Relaxed structures: Cs2PbCl3I

In Cs2PbCl3I, every Pb atom was replaced by Cd or Sn. Each began in the structure of Cs2PbCl3I, and the atoms and the lattice relaxed within its symmetry.

Cs2PbCl3I (I4mm), relaxed in LDA (CP2K):
{"group": "I4mm", "cell": {"a": 5.488, "c": 17.675}, "sites": [["Cl", "2a", 0, 0, 0.532], ["Cl", "4b", 0, 0.5, 0.3691], ["Cs", "2a", 0, 0, 0.7263], ["Cs", "2a", 0, 0, 0.9943], ["I", "2a", 0, 0, 0.1973], ["Pb", "2a", 0, 0, 0.377]]}

Cs2CdCl3I (I4mm), relaxed in PBEsol (our DFT code):
{"group": "I4mm", "cell": {"a": 5.337, "c": 17.557}, "sites": [["Cd", "2a", 0, 0, 0.3735], ["Cl", "2a", 0, 0, 0.5174], ["Cl", "4b", 0, 0.5, 0.3686], ["Cs", "2a", 0, 0, 0.7321], ["Cs", "2a", 0, 0, 0.9967], ["I", "2a", 0, 0, 0.2081]]}

Cs2CdCl3I (I4mm), relaxed in LDA (CP2K):
{"group": "I4mm", "cell": {"a": 5.266, "c": 17.215}, "sites": [["Cd", "2a", 0, 0, 0.3747], ["Cl", "2a", 0, 0, 0.5217], ["Cl", "4b", 0, 0.5, 0.3681], ["Cs", "2a", 0, 0, 0.7302], ["Cs", "2a", 0, 0, 0.9961], ["I", "2a", 0, 0, 0.206]]}

Cs2SnCl3I (I4mm), relaxed in PBEsol (our DFT code) (doubtful: two programs disagree under PBEsol):
{"group": "I4mm", "cell": {"a": 5.524, "c": 18.124}, "sites": [["Cl", "2a", 0, 0, 0.5249], ["Cl", "4b", 0, 0.5, 0.3719], ["Cs", "2a", 0, 0, 0.7257], ["Cs", "2a", 0, 0, 0.9959], ["I", "2a", 0, 0, 0.1979], ["Sn", "2a", 0, 0, 0.3766]]}

Cs2SnCl3I (I4mm), relaxed in LDA (CP2K):
{"group": "I4mm", "cell": {"a": 5.427, "c": 17.684}, "sites": [["Cl", "2a", 0, 0, 0.5286], ["Cl", "4b", 0, 0.5, 0.3701], ["Cs", "2a", 0, 0, 0.7268], ["Cs", "2a", 0, 0, 0.995], ["I", "2a", 0, 0, 0.1974], ["Sn", "2a", 0, 0, 0.3768]]}

Cs2CdCl3I (I4mm), held on the lattice of Cs2PbCl3I, relaxed in r2SCAN (our DFT code):
{"group": "I4mm", "cell": {"a": 5.679, "c": 18.413}, "sites": [["Cd", "2a", 0, 0, 0.3703], ["Cl", "2a", 0, 0, 0.5057], ["Cl", "4b", 0, 0.5, 0.3692], ["Cs", "2a", 0, 0, 0.7453], ["Cs", "2a", 0, 0, 0.9911], ["I", "2a", 0, 0, 0.2143]]}

Cs2CdCl3I (I4mm), held on the lattice of Cs2PbCl3I, relaxed in PBEsol (our DFT code):
{"group": "I4mm", "cell": {"a": 5.617, "c": 18.081}, "sites": [["Cd", "2a", 0, 0, 0.3704], ["Cl", "2a", 0, 0, 0.5069], ["Cl", "4b", 0, 0.5, 0.3689], ["Cs", "2a", 0, 0, 0.7461], ["Cs", "2a", 0, 0, 0.99], ["I", "2a", 0, 0, 0.2139]]}

Cs2CdCl3I (I4mm), held on the lattice of Cs2PbCl3I, relaxed in LDA (CP2K):
{"group": "I4mm", "cell": {"a": 5.489, "c": 17.67}, "sites": [["Cd", "2a", 0, 0, 0.372], ["Cl", "2a", 0, 0, 0.5131], ["Cl", "4b", 0, 0.5, 0.3689], ["Cs", "2a", 0, 0, 0.7399], ["Cs", "2a", 0, 0, 0.992], ["I", "2a", 0, 0, 0.2101]]}
